Relaxed structures: Lu2NiIrAl4

Biaxial strain was applied to Lu2NiIrAl4 in the (010) plane. Positive strain is tensile. Indices refer to the conventional cell of the ordered crystal (Amm2). The atoms and the rest of the lattice relaxed, so that the only stress is the imposed one.

Lu2NiIrAl4 (Amm2), relaxed in r2SCAN (VASP):
{"group": "Amm2", "cell": {"a": 6.937, "b": 4.071, "c": 9.923}, "sites": [["Al", "4c", 0.1892, 0, 0.6514], ["Al", "4c", 0.2966, 0, 0.3466], ["Ir", "2b", 0.5, 0, 0.786], ["Lu", "2a", 0, 0, 0.9366], ["Lu", "2b", 0.5, 0, 0.0676], ["Ni", "2a", 0, 0, 0.2137]]}

Lu2NiIrAl4 (Amm2), relaxed in PBEsol (VASP):
{"group": "Amm2", "cell": {"a": 6.938, "b": 4.057, "c": 9.805}, "sites": [["Al", "4c", 0.1898, 0, 0.6486], ["Al", "4c", 0.296, 0, 0.3497], ["Ir", "2b", 0.5, 0, 0.7854], ["Lu", "2a", 0, 0, 0.9354], ["Lu", "2b", 0.5, 0, 0.0686], ["Ni", "2a", 0, 0, 0.2139]]}

Lu2NiIrAl4 (Amm2), -1.5% biaxial strain in the (010) plane, relaxed in r2SCAN (VASP):
{"group": "Amm2", "cell": {"a": 6.833, "b": 4.125, "c": 9.774}, "sites": [["Al", "4c", 0.1898, 0, 0.6488], ["Al", "4c", 0.2966, 0, 0.3493], ["Ir", "2b", 0.5, 0, 0.7882], ["Lu", "2a", 0, 0, 0.9344], ["Lu", "2b", 0.5, 0, 0.0699], ["Ni", "2a", 0, 0, 0.2114]]}

Lu2NiIrAl4 (Amm2), -1.5% biaxial strain in the (010) plane, relaxed in PBEsol (VASP):
{"group": "Amm2", "cell": {"a": 6.834, "b": 4.114, "c": 9.659}, "sites": [["Al", "4c", 0.1903, 0, 0.6463], ["Al", "4c", 0.2961, 0, 0.3519], ["Ir", "2b", 0.5, 0, 0.7877], ["Lu", "2a", 0, 0, 0.9333], ["Lu", "2b", 0.5, 0, 0.071], ["Ni", "2a", 0, 0, 0.2115]]}

Lu2NiIrAl4 (Amm2), +1.5% biaxial strain in the (010) plane, relaxed in r2SCAN (VASP):
{"group": "Amm2", "cell": {"a": 7.041, "b": 4.021, "c": 10.072}, "sites": [["Al", "4c", 0.1886, 0, 0.6539], ["Al", "4c", 0.2966, 0, 0.3443], ["Ir", "2b", 0.5, 0, 0.784], ["Lu", "2a", 0, 0, 0.9381], ["Lu", "2b", 0.5, 0, 0.0658], ["Ni", "2a", 0, 0, 0.2157]]}

Lu2NiIrAl4 (Amm2), +1.5% biaxial strain in the (010) plane, relaxed in PBEsol (VASP):
{"group": "Amm2", "cell": {"a": 7.043, "b": 4.002, "c": 9.953}, "sites": [["Al", "4c", 0.1894, 0, 0.6507], ["Al", "4c", 0.296, 0, 0.3477], ["Ir", "2b", 0.5, 0, 0.783], ["Lu", "2a", 0, 0, 0.9372], ["Lu", "2b", 0.5, 0, 0.0665], ["Ni", "2a", 0, 0, 0.2164]]}

Lu2NiIrAl4 (Amm2), +3% biaxial strain in the (010) plane, relaxed in r2SCAN (VASP):
{"group": "Amm2", "cell": {"a": 7.146, "b": 3.964, "c": 10.221}, "sites": [["Al", "4c", 0.1884, 0, 0.6556], ["Al", "4c", 0.2966, 0, 0.3426], ["Ir", "2b", 0.5, 0, 0.7815], ["Lu", "2a", 0, 0, 0.9398], ["Lu", "2b", 0.5, 0, 0.0636], ["Ni", "2a", 0, 0, 0.2186]]}

Lu2NiIrAl4 (Amm2), +3% biaxial strain in the (010) plane, relaxed in PBEsol (VASP):
{"group": "Amm2", "cell": {"a": 7.147, "b": 3.932, "c": 10.1}, "sites": [["Al", "4c", 0.1894, 0, 0.6517], ["Al", "4c", 0.296, 0, 0.3468], ["Ir", "2b", 0.5, 0, 0.7803], ["Lu", "2a", 0, 0, 0.9386], ["Lu", "2b", 0.5, 0, 0.0646], ["Ni", "2a", 0, 0, 0.2195]]}

Lu2NiIrAl4 (Amm2), +3% biaxial strain in the (010) plane, other dimensions held, relaxed in r2SCAN (VASP):
{"group": "Amm2", "cell": {"a": 7.146, "b": 4.07, "c": 10.221}, "sites": [["Al", "4c", 0.1887, 0, 0.6571], ["Al", "4c", 0.298, 0, 0.3411], ["Ir", "2b", 0.5, 0, 0.7832], ["Lu", "2a", 0, 0, 0.9397], ["Lu", "2b", 0.5, 0, 0.0643], ["Ni", "2a", 0, 0, 0.2165]]}

Lu2NiIrAl4 (Amm2), +3% biaxial strain in the (010) plane, other dimensions held, relaxed in PBEsol (VASP):
{"group": "Amm2", "cell": {"a": 7.147, "b": 4.057, "c": 10.1}, "sites": [["Al", "4c", 0.1894, 0, 0.6538], ["Al", "4c", 0.2973, 0, 0.3446], ["Ir", "2b", 0.5, 0, 0.7824], ["Lu", "2a", 0, 0, 0.9386], ["Lu", "2b", 0.5, 0, 0.0652], ["Ni", "2a", 0, 0, 0.2169]]}
